Trigonal Zr3VS2Se6 from first principles

Zr3VS2Se6 was built from Hf3TiS2Se6 (P3m1; itself made from HfSe2 by substitution) by replacing Ti by V, then replacing Hf by Zr.

The geometry is from rev-vdW-DF2 (VASP, 500 eV cutoff) under symmetry constraints. Single-point runs followed with r2SCAN+rVV10 (VASP).

Computing times, on virtual CPUs of a shared AMD EPYC server
Method | k-points | One run
rev-vdW-DF2 (VASP) | 10×10×2 | not given
r2SCAN+rVV10 (VASP) | 10×10×2 | not given
HSE06 (VASP) | 6×6×1 | not given
PBEsol+DMFT (w2dynamics) | 10×10×2 | 13 min on 8 CPUs
One run is the wall time to compute the 12-atom cell from scratch, at fixed geometry with those k-points, plus any analysis of its bands, orbitals and charges, which differs between methods. DMFT's k-points and times are for primitive cells, which can have fewer atoms, and one run covers its bands and all the iterations of its loop.

A machine-learned potential finds that this structure, once disturbed, distorts and gains at least 9 meV per atom. The formation energy's elemental references include the S8 molecule. The density of states is a broadened average over interpolated bands, and can be 20% or more from the value at the Fermi level itself. The spins were started parallel, and another order may lie lower.

data_Zr3VS2Se6
_symmetry_space_group_name_H-M 'P3m1'
_symmetry_Int_Tables_number 156
_cell_length_a 3.66
_cell_length_b 3.66
_cell_length_c 23.854
_cell_angle_alpha 90
_cell_angle_beta 90
_cell_angle_gamma 120
loop_
_atom_site_label
_atom_site_fract_x
_atom_site_fract_y
_atom_site_fract_z
S1 0.6667 0.3333 0.1857
S2 0.6667 0.3333 0.6948
V1 0 0 0.7441
Se1 0.3333 0.6667 0.0639
Se2 0.6667 0.3333 0.4384
Se3 0.3333 0.6667 0.3157
Se4 0.3333 0.6667 0.5762
Se5 0.6667 0.3333 0.9261
Se6 0.3333 0.6667 0.8069
Zr1 0 0 0.995
Zr2 0 0 0.2458
Zr3 0 0 0.5074

Method | Formation energy (eV/atom) | Spin moment per atom (μB) | Volume per atom (Å³) | Density of states within 0.4 eV of E_F (states/eV per atom)
rev-vdW-DF2 | −1.235 | 0.09 | 23.06 | 0.36
r2SCAN+rVV10 | n/a | 0.09 | n/a | 0.27

It has no band gap in rev-vdW-DF2, and the states at the Fermi level are mainly V d. Dynamical mean-field theory (PBEsol+DMFT in w2dynamics; U = 4.9 eV and J = 0.64 eV on V d; a static U of 3 eV on S p and 3 eV on Se p) describes the paramagnet at 600 K. Such results depend on U and J, and some true Mott insulators stay metals. The paramagnet is a metal whose quasiparticles are damped, so its mass enhancement is rough. It has a mass enhancement of 2.2 and unscreened d moments of up to 1.3 μB.